Cd2InO (Cmcm)

Cd2InO was derived from Zn2InN (Cmcm; itself made from Ca2InN by substitution) by replacing Zn by Cd, then replacing N by O.

Method
PBE: plane-wave DFT (VASP), gave the structure
MACE-MPA-0: machine-learned potential, relaxed for itself

Computing times, on virtual CPUs of a shared server
Method | k-points | One run
PBE (VASP) | 10×9×10 | 2.2 min on 6 CPUs
MACE-MPA-0 | n/a | under 1 s on 1 CPU
One run is the wall time to compute the 8-atom cell from scratch, at fixed geometry with those k-points, plus any analysis of its bands, orbitals and charges, which differs between methods.

The cell's proportions changed by 25% as it relaxed. The density of states is a broadened average over interpolated bands, and can be 20% or more from the value at the Fermi level itself.

Properties
Method | Formation energy (eV/atom) | Volume per atom (Å³) | Density of states at E_F (states/eV per atom) | Highest phonon at Γ (cm⁻¹)
PBE | −0.374 | 20.02 | 0.29 | n/a
MACE-MPA-0 | −0.471 | 20.01 | n/a | 296

It has no band gap in PBE, and the states at the Fermi level are mainly In p, O p and Cd s.

Stability
At 0 K, local-orbital PBE in the program SIESTA finds a vibration that is very soft or unstable.

Structure
The crystal is orthorhombic (Cmcm). Its primitive cell in POSCAR format:
Cd2InO
1.0
3.4629 0 0
0 0 4.7178
1.7315 -9.8022 0
O Cd In
2 4 2
Direct
0.7884 0.25 0.4231
0.2116 0.75 0.5769
0.2069 0.25 0.5862
0.7931 0.75 0.4138
0.3832 0.25 0.2335
0.6168 0.75 0.7665
0.0507 0.25 0.8985
0.9493 0.75 0.1015